Relaxed structures: ZnVF5

The amount of O in ZnVF5 was varied, by putting it in place of one F atom (site 1 of 3) in cells of 28 and 14 atoms. In each cell the atoms and the lattice relaxed.

ZnVF5 (C2/c), spin-polarized, relaxed in HSE06:
{"group": "C2/c", "cell": {"a": 8.552, "b": 6.166, "c": 7.535, "beta": 116.73}, "sites": [["F", "4e", 0, 0.1182, 0.75], ["F", "8f", 0.0232, 0.2991, 0.4542], ["F", "8f", 0.2464, 0.0373, 0.1352], ["V", "4a", 0, 0, 0], ["Zn", "4e", 0, 0.4721, 0.75]]}

O substituting for F (site 1 of 3) in ZnVF5 (C2/c), 5% O, spin-polarized, relaxed in HSE06:
28
Lattice="-0.0634 -6.179 0.109 0.9518 2.9817 6.6334 -8.5242 -0.0868 0.0036" pbc="T T T"
F -4.75 -1.321 0.408
F -0.539 -4.422 0.522
F -2.682 -2.855 0.986
F -6.968 0.164 1
F -0.825 -0.728 1.615
F -5.147 -3.904 1.709
Zn -0.915 -2.883 1.791
Zn -5.171 0.09 1.759
F -7.638 -3.023 2.537
F -3.353 0.108 2.469
F -1.449 -4.359 3.193
F -5.707 -1.347 3.172
V -1.657 -0.052 3.304
V -5.974 -3.221 3.425
F -1.923 -1.924 3.587
F -6.168 1.091 3.552
F -4.27 -3.393 4.24
F 0.013 -0.268 4.207
Zn -6.71 -0.34 4.913
Zn -2.452 -3.374 4.951
F -2.502 0.613 5.012
O -6.823 -2.677 5.178
F -4.981 -0.438 5.756
F -0.733 -3.503 5.861
F -2.929 -1.974 6.314
F -7.167 1.083 6.298
V -7.54 -3.219 6.557
V -3.345 -0.155 6.681

O substituting for F (site 1 of 3) in ZnVF5 (C2/c), 5% O, spin-polarized, relaxed in PBEsol (doubtful: this method may have relaxed the cell to another structure than the given one):
28
Lattice="-0.0402 -6.2074 0.1025 0.9816 2.9992 6.56 -8.4134 -0.055 -0.0648" pbc="T T T"
V -4.236 -3.117 0.032
F -0.429 -4.385 0.343
F -4.637 -1.301 0.382
F -2.604 -2.887 0.924
F -6.822 0.206 0.883
F -0.801 -0.675 1.616
F -5.039 -3.842 1.68
Zn -0.813 -2.906 1.667
Zn -5.091 0.141 1.728
F -7.464 -2.925 2.353
F -3.264 0.179 2.381
F -1.34 -4.357 3.14
F -5.555 -1.297 3.162
V -1.616 -0.026 3.272
V -5.894 -3.178 3.414
F -6.097 1.106 3.403
F -1.894 -1.908 3.478
F -4.144 -3.465 4.135
F 0.035 -0.304 4.18
Zn -2.377 -3.325 4.846
Zn -6.597 -0.253 4.816
F -2.45 0.61 4.937
O -6.666 -2.919 4.955
F -4.903 -0.391 5.706
F -0.742 -3.524 5.815
F -2.888 -1.943 6.24
F -7.133 1.027 6.273
V -7.433 -3.259 6.493

O substituting for F (site 1 of 3) in ZnVF5 (C2/c), 5% O, spin-polarized, relaxed in r2SCAN:
28
Lattice="-0.0143 -6.0993 0.0064 0.9413 3.0458 6.6258 -8.4747 -0.0189 -0.0214" pbc="T T T"
V -4.252 -3.057 -0.008
F -0.488 -4.318 0.345
F -4.699 -1.229 0.281
F -2.631 -2.759 0.918
F -6.898 0.272 0.979
Zn -0.823 -2.797 1.619
F -0.794 -0.68 1.589
Zn -5.089 0.192 1.649
F -5.085 -3.783 1.661
F -7.52 -2.822 2.388
F -3.293 0.231 2.376
F -1.3 -4.221 3.031
F -5.566 -1.21 3.064
V -1.633 0.028 3.267
V -5.919 -3.06 3.355
F -1.969 -1.826 3.555
F -6.22 1.192 3.597
F -4.224 -3.281 4.157
F 0.006 -0.254 4.208
Zn -2.44 -3.239 4.916
Zn -6.701 -0.261 4.929
F -2.492 0.728 4.943
O -6.733 -2.55 5.018
F -4.949 -0.328 5.698
F -0.72 -3.399 5.758
F -2.918 -1.855 6.316
F -7.153 1.152 6.341
V -7.469 -3.037 6.455

O substituting for F (site 1 of 3) in ZnVF5 (C2/c), 10% O, spin-polarized, relaxed in HSE06:
14
Lattice="-4.22 -3.0534 -0.0507 -4.2642 3.1141 0.0261 -0.916 -3.1609 -6.6782" pbc="T T T"
V -5.158 -6.185 -6.711
F -5.429 -4.309 -6.512
F -7.758 -2.89 -5.801
Zn -5.955 -2.843 -5.062
F -6.042 -0.691 -4.931
F -4.146 -2.825 -4.33
F -2.084 -1.34 -3.763
V -2.667 -3.035 -3.173
F -7.24 -1.803 -2.996
F -5.198 -0.31 -2.476
O -3.367 -2.511 -1.782
Zn -3.513 -0.157 -1.547
F -1.707 -0.184 -0.853
F -4.036 1.272 -0.196

O substituting for F (site 1 of 3) in ZnVF5 (C2/c), 10% O, spin-polarized, relaxed in PBEsol (doubtful: this method may have relaxed the cell to another structure than the given one):
14
Lattice="-4.1974 -3.1488 0.0164 -4.1597 3.0986 -0.1093 -0.9955 -2.9948 -6.5062" pbc="T T T"
F -5.6 -4.32 -6.19
F -7.755 -2.801 -5.671
F -5.948 -0.497 -4.952
Zn -5.988 -2.781 -4.906
F -4.215 -2.776 -4.187
F -2.298 -1.132 -3.395
F -7.008 -1.838 -3.199
V -2.646 -3.001 -3.132
F -5.068 -0.228 -2.48
Zn -3.307 -0.014 -1.804
O -3.435 -2.797 -1.601
F -1.727 -0.292 -0.784
F -3.915 1.211 -0.304
V -4.187 -3.121 -0.046

O substituting for F (site 1 of 3) in ZnVF5 (C2/c), 10% O, spin-polarized, relaxed in r2SCAN:
14
Lattice="-4.2023 -3.0328 -0.0204 -4.2197 3.0571 -0.0351 -0.9466 -3.0275 -6.5679" pbc="T T T"
F -5.5 -4.163 -6.344
F -7.762 -2.759 -5.692
Zn -5.985 -2.735 -4.895
F -6.016 -0.608 -4.913
F -4.147 -2.673 -4.286
F -2.061 -1.234 -3.602
V -2.657 -2.975 -3.137
F -7.188 -1.835 -3.076
F -5.153 -0.364 -2.461
O -3.384 -2.511 -1.694
Zn -3.457 -0.187 -1.615
F -1.703 -0.202 -0.844
F -3.955 1.252 -0.291
V -4.214 -2.982 -0.03
